Relaxed structures: SrCo2Si2

Biaxial strain was applied to SrCo2Si2 in the (001) plane. Positive strain is tensile. The atoms and the rest of the lattice relaxed, so that the only stress is the imposed one.

SrCo2Si2 (I4/mmm), relaxed in LDA (VASP):
{"group": "I4/mmm", "cell": {"a": 3.868, "c": 10.393}, "sites": [["Co", "4d", 0, 0.5, 0.25], ["Si", "4e", 0, 0, 0.3571], ["Sr", "2a", 0, 0, 0]]}

SrCo2Si2 (I4/mmm), relaxed in SOGGA (VASP):
{"group": "I4/mmm", "cell": {"a": 3.893, "c": 10.356}, "sites": [["Co", "4d", 0, 0.5, 0.25], ["Si", "4e", 0, 0, 0.3588], ["Sr", "2a", 0, 0, 0]]}

SrCo2Si2 (I4/mmm), relaxed in HSE12 (our DFT code):
{"group": "I4/mmm", "cell": {"a": 3.912, "c": 10.601}, "sites": [["Co", "4d", 0, 0.5, 0.25], ["Si", "4e", 0, 0, 0.3482], ["Sr", "2a", 0, 0, 0]]}

SrCo2Si2 (I4/mmm), -1% biaxial strain in the (001) plane, relaxed in r2SCAN (our DFT code):
{"group": "I4/mmm", "cell": {"a": 3.865, "c": 11.016}, "sites": [["Co", "4d", 0, 0.5, 0.25], ["Si", "4e", 0, 0, 0.3508], ["Sr", "2a", 0, 0, 0]]}

SrCo2Si2 (I4/mmm), -1% biaxial strain in the (001) plane, relaxed in PBEsol (our DFT code):
{"group": "I4/mmm", "cell": {"a": 3.857, "c": 10.607}, "sites": [["Co", "4d", 0, 0.5, 0.25], ["Si", "4e", 0, 0, 0.3568], ["Sr", "2a", 0, 0, 0]]}

SrCo2Si2 (I4/mmm), -1% biaxial strain in the (001) plane, relaxed in SOGGA (VASP):
{"group": "I4/mmm", "cell": {"a": 3.854, "c": 10.491}, "sites": [["Co", "4d", 0, 0.5, 0.25], ["Si", "4e", 0, 0, 0.3584], ["Sr", "2a", 0, 0, 0]]}

SrCo2Si2 (I4/mmm), -1% biaxial strain in the (001) plane, relaxed in r2SCAN+rVV10 (our DFT code):
{"group": "I4/mmm", "cell": {"a": 3.86, "c": 10.871}, "sites": [["Co", "4d", 0, 0.5, 0.25], ["Si", "4e", 0, 0, 0.3525], ["Sr", "2a", 0, 0, 0]]}

SrCo2Si2 (I4/mmm), -1% biaxial strain in the (001) plane, relaxed in HSE06 (our DFT code):
{"group": "I4/mmm", "cell": {"a": 3.869, "c": 10.813}, "sites": [["Co", "4d", 0, 0.5, 0.25], ["Si", "4e", 0, 0, 0.3489], ["Sr", "2a", 0, 0, 0]]}

SrCo2Si2 (I4/mmm), -0.5% biaxial strain in the (001) plane, relaxed in r2SCAN (our DFT code):
{"group": "I4/mmm", "cell": {"a": 3.884, "c": 10.933}, "sites": [["Co", "4d", 0, 0.5, 0.25], ["Si", "4e", 0, 0, 0.3511], ["Sr", "2a", 0, 0, 0]]}

SrCo2Si2 (I4/mmm), -0.5% biaxial strain in the (001) plane, relaxed in PBEsol (our DFT code):
{"group": "I4/mmm", "cell": {"a": 3.877, "c": 10.534}, "sites": [["Co", "4d", 0, 0.5, 0.25], ["Si", "4e", 0, 0, 0.3571], ["Sr", "2a", 0, 0, 0]]}

SrCo2Si2 (I4/mmm), -0.5% biaxial strain in the (001) plane, relaxed in SOGGA (VASP):
{"group": "I4/mmm", "cell": {"a": 3.873, "c": 10.422}, "sites": [["Co", "4d", 0, 0.5, 0.25], ["Si", "4e", 0, 0, 0.3586], ["Sr", "2a", 0, 0, 0]]}

SrCo2Si2 (I4/mmm), -0.5% biaxial strain in the (001) plane, relaxed in r2SCAN+rVV10 (our DFT code):
{"group": "I4/mmm", "cell": {"a": 3.88, "c": 10.79}, "sites": [["Co", "4d", 0, 0.5, 0.25], ["Si", "4e", 0, 0, 0.3528], ["Sr", "2a", 0, 0, 0]]}

SrCo2Si2 (I4/mmm), -0.5% biaxial strain in the (001) plane, relaxed in HSE06 (our DFT code):
{"group": "I4/mmm", "cell": {"a": 3.888, "c": 10.735}, "sites": [["Co", "4d", 0, 0.5, 0.25], ["Si", "4e", 0, 0, 0.3492], ["Sr", "2a", 0, 0, 0]]}

SrCo2Si2 (I4/mmm), +0.5% biaxial strain in the (001) plane, relaxed in r2SCAN (our DFT code):
{"group": "I4/mmm", "cell": {"a": 3.923, "c": 10.781}, "sites": [["Co", "4d", 0, 0.5, 0.25], ["Si", "4e", 0, 0, 0.3517], ["Sr", "2a", 0, 0, 0]]}

SrCo2Si2 (I4/mmm), +0.5% biaxial strain in the (001) plane, relaxed in PBEsol (our DFT code):
{"group": "I4/mmm", "cell": {"a": 3.916, "c": 10.398}, "sites": [["Co", "4d", 0, 0.5, 0.25], ["Si", "4e", 0, 0, 0.3575], ["Sr", "2a", 0, 0, 0]]}

SrCo2Si2 (I4/mmm), +0.5% biaxial strain in the (001) plane, relaxed in SOGGA (VASP):
{"group": "I4/mmm", "cell": {"a": 3.912, "c": 10.292}, "sites": [["Co", "4d", 0, 0.5, 0.25], ["Si", "4e", 0, 0, 0.359], ["Sr", "2a", 0, 0, 0]]}

SrCo2Si2 (I4/mmm), +0.5% biaxial strain in the (001) plane, relaxed in r2SCAN+rVV10 (our DFT code):
{"group": "I4/mmm", "cell": {"a": 3.919, "c": 10.641}, "sites": [["Co", "4d", 0, 0.5, 0.25], ["Si", "4e", 0, 0, 0.3534], ["Sr", "2a", 0, 0, 0]]}

SrCo2Si2 (I4/mmm), +0.5% biaxial strain in the (001) plane, relaxed in HSE06 (our DFT code):
{"group": "I4/mmm", "cell": {"a": 3.927, "c": 10.591}, "sites": [["Co", "4d", 0, 0.5, 0.25], ["Si", "4e", 0, 0, 0.3499], ["Sr", "2a", 0, 0, 0]]}

SrCo2Si2 (I4/mmm), +1% biaxial strain in the (001) plane, relaxed in r2SCAN (our DFT code):
{"group": "I4/mmm", "cell": {"a": 3.943, "c": 10.708}, "sites": [["Co", "4d", 0, 0.5, 0.25], ["Si", "4e", 0, 0, 0.352], ["Sr", "2a", 0, 0, 0]]}

SrCo2Si2 (I4/mmm), +1% biaxial strain in the (001) plane, relaxed in PBEsol (our DFT code):
{"group": "I4/mmm", "cell": {"a": 3.935, "c": 10.335}, "sites": [["Co", "4d", 0, 0.5, 0.25], ["Si", "4e", 0, 0, 0.3576], ["Sr", "2a", 0, 0, 0]]}

SrCo2Si2 (I4/mmm), +1% biaxial strain in the (001) plane, relaxed in LDA (VASP):
{"group": "I4/mmm", "cell": {"a": 3.907, "c": 10.26}, "sites": [["Co", "4d", 0, 0.5, 0.25], ["Si", "4e", 0, 0, 0.3573], ["Sr", "2a", 0, 0, 0]]}

SrCo2Si2 (I4/mmm), +1% biaxial strain in the (001) plane, relaxed in SOGGA (VASP):
{"group": "I4/mmm", "cell": {"a": 3.932, "c": 10.231}, "sites": [["Co", "4d", 0, 0.5, 0.25], ["Si", "4e", 0, 0, 0.359], ["Sr", "2a", 0, 0, 0]]}

SrCo2Si2 (I4/mmm), +1% biaxial strain in the (001) plane, relaxed in r2SCAN+rVV10 (our DFT code):
{"group": "I4/mmm", "cell": {"a": 3.938, "c": 10.57}, "sites": [["Co", "4d", 0, 0.5, 0.25], ["Si", "4e", 0, 0, 0.3538], ["Sr", "2a", 0, 0, 0]]}

SrCo2Si2 (I4/mmm), +1% biaxial strain in the (001) plane, relaxed in HSE06 (our DFT code):
{"group": "I4/mmm", "cell": {"a": 3.947, "c": 10.526}, "sites": [["Co", "4d", 0, 0.5, 0.25], ["Si", "4e", 0, 0, 0.3502], ["Sr", "2a", 0, 0, 0]]}

SrCo2Si2 (I4/mmm), +1% biaxial strain in the (001) plane, relaxed in HSE12 (our DFT code):
{"group": "I4/mmm", "cell": {"a": 3.951, "c": 10.468}, "sites": [["Co", "4d", 0, 0.5, 0.25], ["Si", "4e", 0, 0, 0.3488], ["Sr", "2a", 0, 0, 0]]}

SrCo2Si2 (I4/mmm), +1% biaxial strain in the (001) plane, other dimensions held, relaxed in r2SCAN (our DFT code):
{"group": "I4/mmm", "cell": {"a": 3.943, "c": 10.857}, "sites": [["Co", "4d", 0, 0.5, 0.25], ["Si", "4e", 0, 0, 0.3504], ["Sr", "2a", 0, 0, 0]]}

SrCo2Si2 (I4/mmm), +1% biaxial strain in the (001) plane, other dimensions held, relaxed in PBEsol (our DFT code):
{"group": "I4/mmm", "cell": {"a": 3.935, "c": 10.465}, "sites": [["Co", "4d", 0, 0.5, 0.25], ["Si", "4e", 0, 0, 0.3562], ["Sr", "2a", 0, 0, 0]]}

SrCo2Si2 (I4/mmm), +1% biaxial strain in the (001) plane, other dimensions held, relaxed in SOGGA (VASP):
{"group": "I4/mmm", "cell": {"a": 3.932, "c": 10.356}, "sites": [["Co", "4d", 0, 0.5, 0.25], ["Si", "4e", 0, 0, 0.3577], ["Sr", "2a", 0, 0, 0]]}

SrCo2Si2 (I4/mmm), +1% biaxial strain in the (001) plane, other dimensions held, relaxed in r2SCAN+rVV10 (our DFT code):
{"group": "I4/mmm", "cell": {"a": 3.938, "c": 10.714}, "sites": [["Co", "4d", 0, 0.5, 0.25], ["Si", "4e", 0, 0, 0.3522], ["Sr", "2a", 0, 0, 0]]}

SrCo2Si2 (I4/mmm), +1% biaxial strain in the (001) plane, other dimensions held, relaxed in HSE06 (our DFT code):
{"group": "I4/mmm", "cell": {"a": 3.947, "c": 10.662}, "sites": [["Co", "4d", 0, 0.5, 0.25], ["Si", "4e", 0, 0, 0.3486], ["Sr", "2a", 0, 0, 0]]}
